K3TaNb2O9 (Cm)

The starting structure is that of KNbO3 (R3m), with 1/3 of the Nb replaced by Ta in one ordered arrangement.

Method
PBEsol: plane-wave DFT (VASP), gave the structure
HSE06@PBE: hybrid DFT (GPAW), at the PBEsol geometry
MACE-MPA-0: machine-learned potential, relaxed for itself

Computing times, on virtual CPUs of a shared server
Method | k-points | One run
PBEsol (VASP) | 7×7×2 | not given
r2SCAN (Quantum ESPRESSO) | 7×7×2 | 8.4 min on 16 CPUs
HSE06@PBE (GPAW) | 4×4×1 | not given
MACE-MPA-0 | n/a | under 1 s on 1 CPU
One run is the wall time to compute the 15-atom cell from scratch, at fixed geometry with those k-points, plus any analysis of its bands, orbitals and charges, which differs between methods.

Structure
data_K3TaNb2O9
_symmetry_space_group_name_H-M 'Cm'
_symmetry_Int_Tables_number 8
_cell_length_a 5.666
_cell_length_b 5.657
_cell_length_c 11.957
_cell_angle_alpha 90
_cell_angle_beta 90.05
_cell_angle_gamma 90
loop_
_atom_site_label
_atom_site_fract_x
_atom_site_fract_y
_atom_site_fract_z
O1 0.221 0.2508 0.8415
O2 0.471 0 0.6752
O3 0.2213 0.2508 0.5086
O4 0.4724 0 0.3422
O5 0.2249 0.2505 0.1753
O6 0.4722 0 0.0083
K1 0.9865 0 0.6727
K2 0.9833 0 0.3395
K3 0.9826 0 0.0056
Nb1 0.4975 0 0.8371
Nb2 0.4978 0 0.5042
Ta1 0.4828 0 0.1709

Stability
At 0 K, MACE-MPA-0 finds no imaginary vibration in a supercell of 60 atoms.

Properties
Property | Method and value
Band gap (eV) | PBEsol gives 1.99, HSE06@PBE gives 3.87
Formation energy (eV/atom) | PBEsol gives −2.684, MACE-MPA-0 gives −2.673
Volume per atom (Å³) | PBEsol gives 12.78, MACE-MPA-0 gives 13.51
Bulk modulus (GPa) | MACE-MPA-0 gives 103
Harmonic-mean electron mass (m_e) | PBEsol gives 0.483

In PBEsol the gap is indirect; the valence edge is mainly O p; the conduction edge is mainly Nb d and Ta d. mBJ in the program VASP has no result, as it failed a test of convergence.